Relaxed structures: NbN

In NbN, every Nb atom was replaced by Hf or Ta. Each began in the structure of NbN, and the atoms and the lattice relaxed within its symmetry.

HfN (Fm-3m), held on the lattice of NbN, relaxed in PBEsol (ABINIT):
{"group": "Fm-3m", "cell": {"a": 4.382}, "sites": [["Hf", "4b", 0, 0, 0.5], ["N", "4a", 0, 0, 0]]}
